Relaxed structures: Sr3Ti2O7

In Sr3Ti2O7, one Sr atom in 6 (12-fold site) was replaced by Na, K or Bi. All runs used one cell of 24 atoms, in which the atoms and the lattice relaxed.

Na substituting for Sr (12-fold site) in Sr3Ti2O7 (I4/mmm), 1 in 6, spin-polarized, relaxed in r2SCAN (VASP):
{"group": "Cmmm", "cell": {"a": 5.52, "b": 20.309, "c": 5.517}, "sites": [["Na", "2a", 0, 0, 0], ["O", "2b", 0, 0.5, 0], ["O", "2d", 0, 0, 0.5], ["O", "4i", 0, 0.3064, 0], ["O", "4j", 0, 0.1932, 0.5], ["O", "16r", 0.2479, 0.4036, 0.252], ["Sr", "2c", 0, 0.5, 0.5], ["Sr", "4i", 0, 0.1828, 0], ["Sr", "4j", 0, 0.3152, 0.5], ["Ti", "4i", 0, 0.4034, 0], ["Ti", "4j", 0, 0.0962, 0.5]]}

Na substituting for Sr (12-fold site) in Sr3Ti2O7 (I4/mmm), 1 in 6, spin-polarized, relaxed in PBEsol (VASP):
{"group": "Cmmm", "cell": {"a": 5.497, "b": 20.186, "c": 5.496}, "sites": [["Na", "2a", 0, 0, 0], ["O", "2b", 0, 0.5, 0], ["O", "2d", 0, 0, 0.5], ["O", "4i", 0, 0.306, 0], ["O", "4j", 0, 0.1937, 0.5], ["O", "16r", 0.2477, 0.4034, 0.2522], ["Sr", "2c", 0, 0.5, 0.5], ["Sr", "4i", 0, 0.1828, 0], ["Sr", "4j", 0, 0.3154, 0.5], ["Ti", "4i", 0, 0.4033, 0], ["Ti", "4j", 0, 0.0964, 0.5]]}

K substituting for Sr (12-fold site) in Sr3Ti2O7 (I4/mmm), 1 in 6, spin-polarized, relaxed in r2SCAN (VASP):
{"group": "Cmmm", "cell": {"a": 5.544, "b": 20.358, "c": 5.542}, "sites": [["K", "2a", 0, 0, 0], ["O", "2b", 0, 0.5, 0], ["O", "2d", 0, 0, 0.5], ["O", "4i", 0, 0.3061, 0], ["O", "4j", 0, 0.1934, 0.5], ["O", "16r", 0.2466, 0.4024, 0.2532], ["Sr", "2c", 0, 0.5, 0.5], ["Sr", "4i", 0, 0.1831, 0], ["Sr", "4j", 0, 0.3153, 0.5], ["Ti", "4i", 0, 0.4026, 0], ["Ti", "4j", 0, 0.097, 0.5]]}

K substituting for Sr (12-fold site) in Sr3Ti2O7 (I4/mmm), 1 in 6, spin-polarized, relaxed in PBEsol (VASP):
{"group": "Cmmm", "cell": {"a": 5.518, "b": 20.23, "c": 5.517}, "sites": [["K", "2a", 0, 0, 0], ["O", "2b", 0, 0.5, 0], ["O", "2d", 0, 0, 0.5], ["O", "4i", 0, 0.3057, 0], ["O", "4j", 0, 0.1938, 0.5], ["O", "16r", 0.2466, 0.4022, 0.2533], ["Sr", "2c", 0, 0.5, 0.5], ["Sr", "4i", 0, 0.183, 0], ["Sr", "4j", 0, 0.3154, 0.5], ["Ti", "4i", 0, 0.4025, 0], ["Ti", "4j", 0, 0.0972, 0.5]]}

Bi substituting for Sr (12-fold site) in Sr3Ti2O7 (I4/mmm), 1 in 6, spin-polarized, relaxed in r2SCAN (VASP):
24
Lattice="-3.9357 3.9338 0 -3.9366 -3.9348 0 1.9683 1.9674 10.218" pbc="T T T"
O -3.945 -1.992 1.942
O -3.944 2.098 1.941
Ti -2.02 -1.982 2.047
O -5.839 0.025 1.993
O -2.048 0.026 1.99
Ti -1.935 1.954 2.044
Sr -0.011 -0.005 3.749
Sr -3.943 0.03 3.758
O -1.968 -1.948 3.973
O -1.986 1.986 3.972
O -3.954 0.018 6.241
O 0.001 0.02 6.241
Sr -1.979 -1.972 6.465
Sr -1.975 1.997 6.455
Ti -3.903 -0.014 8.169
Ti -0.052 -0.015 8.167
O -3.871 1.993 8.221
O -0.08 1.993 8.224
O -1.976 -0.024 8.271
O -1.976 4.066 8.273
Sr -1.977 1.863 10.216
O -3.774 4.044 10.216
O -0.178 4.047 10.216
Bi -1.98 5.391 10.216

Bi substituting for Sr (12-fold site) in Sr3Ti2O7 (I4/mmm), 1 in 6, spin-polarized, relaxed in PBEsol (VASP):
24
Lattice="-3.9149 3.9153 0 -3.9169 -3.9173 0 1.9584 1.9587 10.141" pbc="T T T"
O -3.924 -1.976 1.928
O -3.923 2.071 1.933
Ti -2.008 -1.974 2.034
O -5.822 0.022 1.985
O -2.023 0.023 1.962
Ti -1.926 1.947 2.031
Sr -3.918 0.029 3.725
Sr -0.014 -0.006 3.715
O -1.955 -1.928 3.953
O -1.978 1.969 3.952
O -3.937 0.011 6.185
O 0.004 0.031 6.184
Sr -1.972 -1.965 6.421
Sr -1.96 1.988 6.411
Ti -3.885 -0.012 8.106
Ti -0.05 -0.015 8.102
O -1.966 -0.017 8.208
O -3.863 1.981 8.151
O -0.065 1.982 8.174
O -1.965 4.029 8.204
Sr -1.969 1.859 10.139
O -3.762 4.013 10.139
O -0.165 4.037 10.139
Bi -1.978 5.385 10.139
